Relaxed structures: ZrC

One point defect at a time was put into ZrC: Zr vacancy; Zr interstitial; O interstitial. The perfect cell has 32 atoms. Its lattice was held, and the atoms relaxed.

ZrC (F-43m), relaxed in LDA (Quantum ESPRESSO):
{"group": "F-43m", "cell": {"a": 5.011}, "sites": [["C", "4a", 0, 0, 0], ["Zr", "4c", 0.25, 0.25, 0.25]]}

A neutral Zr vacancy in ZrC (F-43m), 32-atom cell, spin-polarized, relaxed in r2SCAN (VASP):
{"group": "I-43m", "cell": {"a": 10.18}, "sites": [["C", "8c", 0.145, 0.145, 0.855], ["C", "24g", 0.1223, 0.3755, 0.6245], ["Zr", "6b", 0, 0, 0.5], ["Zr", "24g", 0.0021, 0.2532, 0.2532]]}

A neutral Zr vacancy in ZrC (F-43m), 32-atom cell, spin-polarized, relaxed in PBE (VASP) (doubtful):
{"group": "I-43m", "cell": {"a": 10.185}, "sites": [["C", "8c", 0.1449, 0.1449, 0.8551], ["C", "24g", 0.1226, 0.3756, 0.6244], ["Zr", "6b", 0, 0, 0.5], ["Zr", "24g", 0.0013, 0.2527, 0.2527]]}

A neutral Zr interstitial in ZrC (F-43m), 32-atom cell, spin-polarized, relaxed in r2SCAN (VASP):
{"group": "I-43m", "cell": {"a": 10.18}, "sites": [["C", "8c", 0.235, 0.235, 0.235], ["C", "12d", 0, 0.25, 0.5], ["C", "12e", 0, 0, 0.2331], ["Zr", "2a", 0, 0, 0], ["Zr", "8c", 0.1485, 0.1485, 0.8515], ["Zr", "24g", 0.1189, 0.1189, 0.373]]}

A neutral Zr interstitial in ZrC (F-43m), 32-atom cell, spin-polarized, relaxed in PBE (VASP):
{"group": "I-43m", "cell": {"a": 10.185}, "sites": [["C", "8c", 0.234, 0.234, 0.234], ["C", "12d", 0, 0.25, 0.5], ["C", "12e", 0, 0, 0.2325], ["Zr", "2a", 0, 0, 0], ["Zr", "8c", 0.1491, 0.1491, 0.8509], ["Zr", "24g", 0.1186, 0.1186, 0.3729]]}

A neutral O interstitial in ZrC (F-43m), 32-atom cell, relaxed in r2SCAN (VASP):
{"group": "I-43m", "cell": {"a": 10.18}, "sites": [["C", "8c", 0.2491, 0.2491, 0.7509], ["C", "12d", 0, 0.25, 0.5], ["C", "12e", 0, 0, 0.2636], ["O", "2a", 0, 0, 0], ["Zr", "8c", 0.1185, 0.1185, 0.8815], ["Zr", "24g", 0.1227, 0.3735, 0.6265]]}

A neutral O interstitial in ZrC (F-43m), 32-atom cell, relaxed in PBE (VASP):
{"group": "I-43m", "cell": {"a": 10.185}, "sites": [["C", "8c", 0.249, 0.249, 0.751], ["C", "12d", 0, 0.25, 0.5], ["C", "12e", 0, 0, 0.2636], ["O", "2a", 0, 0, 0], ["Zr", "8c", 0.1188, 0.1188, 0.8812], ["Zr", "24g", 0.1227, 0.3735, 0.6265]]}

A neutral O interstitial in ZrC (F-43m), 32-atom cell, relaxed in LDA (Quantum ESPRESSO):
{"group": "I-43m", "cell": {"a": 10.022}, "sites": [["C", "8c", 0.2488, 0.2488, 0.7512], ["C", "12d", 0, 0.25, 0.5], ["C", "12e", 0, 0, 0.2636], ["O", "2a", 0, 0, 0], ["Zr", "8c", 0.1189, 0.1189, 0.8811], ["Zr", "24g", 0.1228, 0.3734, 0.6266]]}
